Relaxed structures: ZrTiSe4

Sheets with different numbers of (100) layers were taken from layered ZrTiSe4, stacked as in the bulk. Each sheet stands free in vacuum, and its atoms and in-plane lattice relaxed.

ZrTiSe4 (P2/m), relaxed in PBE+D3(BJ) (GPAW):
{"group": "P2/m", "cell": {"a": 5.911, "b": 3.609, "c": 6.257, "beta": 90.08}, "sites": [["Se", "2m", 0.2712, 0, 0.3218], ["Se", "2n", 0.2621, 0.5, 0.8453], ["Ti", "1a", 0, 0, 0], ["Zr", "1f", 0, 0.5, 0.5]]}
